Relaxed structures: W2MoS3Se3

Sheets with different numbers of layers were taken from layered W2MoS3Se3, stacked as in the bulk. Each sheet stands free in vacuum, and its atoms and in-plane lattice relaxed.

W2MoS3Se3 (Cm), relaxed in r2SCAN+D3(BJ) (VASP):
{"group": "Cm", "cell": {"a": 12.917, "b": 3.239, "c": 9.842, "beta": 122.33}, "sites": [["Mo", "2a", 0.0004, 0, 0.9963], ["S", "2a", 0.0567, 0.5, 0.8647], ["S", "2a", 0.2169, 0, 0.1936], ["S", "2a", 0.3392, 0, 0.9145], ["Se", "2a", 0.1663, 0.5, 0.5875], ["Se", "2a", 0.3969, 0.5, 0.5258], ["Se", "2a", 0.492, 0.5, 0.2467], ["W", "2a", 0.1663, 0.5, 0.33], ["W", "2a", 0.3401, 0, 0.6724]]}

W2MoS3Se3 (Cm), relaxed in PBE+D3(BJ) (VASP):
{"group": "Cm", "cell": {"a": 12.621, "b": 3.222, "c": 9.711, "beta": 121.64}, "sites": [["Mo", "2a", 0.4994, 0.5, 0.0038], ["S", "2a", 0.1638, 0.5, 0.0841], ["S", "2a", 0.2798, 0.5, 0.8076], ["S", "2a", 0.4395, 0, 0.1359], ["Se", "2a", 0.0124, 0, 0.7529], ["Se", "2a", 0.0992, 0, 0.4756], ["Se", "2a", 0.3376, 0, 0.4111], ["W", "2a", 0.1597, 0.5, 0.3275], ["W", "2a", 0.3338, 0, 0.6701]]}

A sheet of W2MoS3Se3 (Cm), 1 layer, relaxed in r2SCAN+D3(BJ) (VASP):
9
Lattice="3.2394 0 0 -1.6197 8.4003 0 0 0 16.4286" pbc="T T F"
Se 1.62 4.663 6.506
S 0 1.835 6.647
S 0 7.477 6.695
Mo 1.62 0.949 8.206
W 0 3.677 8.181
W 1.62 6.548 8.212
S 0 1.863 9.738
Se 1.62 4.63 9.867
Se 0 7.486 9.914

A sheet of W2MoS3Se3 (Cm), 2 layers, relaxed in r2SCAN+D3(BJ) (VASP):
18
Lattice="3.2388 0 0 -1.6194 8.3998 0 0 0 22.672" pbc="T T F"
Se 1.619 4.667 6.411
S 0 1.836 6.552
S 0 7.481 6.602
Mo 1.619 0.955 8.113
W 0 3.677 8.084
W 1.619 6.552 8.119
S 0 1.867 9.648
Se 1.619 4.628 9.766
Se 0 7.494 9.818
Se 0 5.584 12.854
S 0 -0.001 13.031
S 1.619 2.757 12.98
Mo 0 1.872 14.541
W 1.619 4.595 14.523
W 0 7.472 14.551
S 1.619 2.782 16.074
Se 0 5.552 16.207
Se 0 0.01 16.251

A sheet of W2MoS3Se3 (Cm), 2 layers, relaxed in PBE+D3(BJ) (VASP):
18
Lattice="3.2223 0 0 -1.6111 8.3548 0 0 0 22.672" pbc="T T F"
Se 1.611 4.642 6.463
S 0 1.821 6.614
S 0 7.44 6.662
Mo 1.611 0.947 8.187
W 0 3.656 8.158
W 1.611 6.515 8.194
S 0 1.852 9.734
Se 1.611 4.599 9.859
Se 0 7.457 9.91
Se 0 5.557 12.761
S 0 0.003 12.942
S 1.611 2.742 12.892
W 1.611 4.573 14.448
Mo 0 1.863 14.464
W 0 7.434 14.476
S 1.611 2.765 16.011
Se 0 0.016 16.195
Se 0 5.524 16.155
